Relaxed structures: LiTaOsSi

In LiTaOsSi, every Si atom was replaced by Ge or Pb. Each began in the structure of LiTaOsSi, and the atoms and the lattice relaxed within its symmetry.

LiTaOsSi (F-43m), relaxed in WC (GPAW):
{"group": "F-43m", "cell": {"a": 6.037}, "sites": [["Li", "4a", 0, 0, 0], ["Os", "4b", 0, 0, 0.5], ["Si", "4d", 0.25, 0.25, 0.75], ["Ta", "4c", 0.25, 0.25, 0.25]]}

LiTaOsSi (F-43m), relaxed in mBEEF (VASP):
{"group": "F-43m", "cell": {"a": 5.98}, "sites": [["Li", "4a", 0, 0, 0], ["Os", "4b", 0, 0, 0.5], ["Si", "4d", 0.25, 0.25, 0.75], ["Ta", "4c", 0.25, 0.25, 0.25]]}

LiTaOsSi (F-43m), relaxed in SCAN (GPAW):
{"group": "F-43m", "cell": {"a": 5.998}, "sites": [["Li", "4a", 0, 0, 0], ["Os", "4b", 0, 0, 0.5], ["Si", "4d", 0.25, 0.25, 0.75], ["Ta", "4c", 0.25, 0.25, 0.25]]}

LiTaOsGe (F-43m), relaxed in WC (GPAW):
{"group": "F-43m", "cell": {"a": 6.105}, "sites": [["Ge", "4d", 0.25, 0.25, 0.75], ["Li", "4a", 0, 0, 0], ["Os", "4b", 0, 0, 0.5], ["Ta", "4c", 0.25, 0.25, 0.25]]}

LiTaOsGe (F-43m), relaxed in mBEEF (VASP):
{"group": "F-43m", "cell": {"a": 6.042}, "sites": [["Ge", "4d", 0.25, 0.25, 0.75], ["Li", "4a", 0, 0, 0], ["Os", "4b", 0, 0, 0.5], ["Ta", "4c", 0.25, 0.25, 0.25]]}

LiTaOsGe (F-43m), relaxed in SCAN (GPAW):
{"group": "F-43m", "cell": {"a": 6.06}, "sites": [["Ge", "4d", 0.25, 0.25, 0.75], ["Li", "4a", 0, 0, 0], ["Os", "4b", 0, 0, 0.5], ["Ta", "4c", 0.25, 0.25, 0.25]]}

LiTaOsPb (F-43m), relaxed in WC (GPAW):
{"group": "F-43m", "cell": {"a": 6.39}, "sites": [["Li", "4a", 0, 0, 0], ["Os", "4b", 0, 0, 0.5], ["Pb", "4d", 0.25, 0.25, 0.75], ["Ta", "4c", 0.25, 0.25, 0.25]]}

LiTaOsPb (F-43m), relaxed in mBEEF (VASP):
{"group": "F-43m", "cell": {"a": 6.339}, "sites": [["Li", "4a", 0, 0, 0], ["Os", "4b", 0, 0, 0.5], ["Pb", "4d", 0.25, 0.25, 0.75], ["Ta", "4c", 0.25, 0.25, 0.25]]}

LiTaOsPb (F-43m), relaxed in SCAN (GPAW):
{"group": "F-43m", "cell": {"a": 6.346}, "sites": [["Li", "4a", 0, 0, 0], ["Os", "4b", 0, 0, 0.5], ["Pb", "4d", 0.25, 0.25, 0.75], ["Ta", "4c", 0.25, 0.25, 0.25]]}

LiTaOsGe (F-43m), held on the lattice of LiTaOsSi, relaxed in WC (GPAW):
{"group": "F-43m", "cell": {"a": 6.037}, "sites": [["Ge", "4d", 0.25, 0.25, 0.75], ["Li", "4a", 0, 0, 0], ["Os", "4b", 0, 0, 0.5], ["Ta", "4c", 0.25, 0.25, 0.25]]}

LiTaOsGe (F-43m), held on the lattice of LiTaOsSi, relaxed in mBEEF (VASP):
{"group": "F-43m", "cell": {"a": 5.98}, "sites": [["Ge", "4d", 0.25, 0.25, 0.75], ["Li", "4a", 0, 0, 0], ["Os", "4b", 0, 0, 0.5], ["Ta", "4c", 0.25, 0.25, 0.25]]}

LiTaOsGe (F-43m), held on the lattice of LiTaOsSi, relaxed in SCAN (GPAW):
{"group": "F-43m", "cell": {"a": 5.998}, "sites": [["Ge", "4d", 0.25, 0.25, 0.75], ["Li", "4a", 0, 0, 0], ["Os", "4b", 0, 0, 0.5], ["Ta", "4c", 0.25, 0.25, 0.25]]}
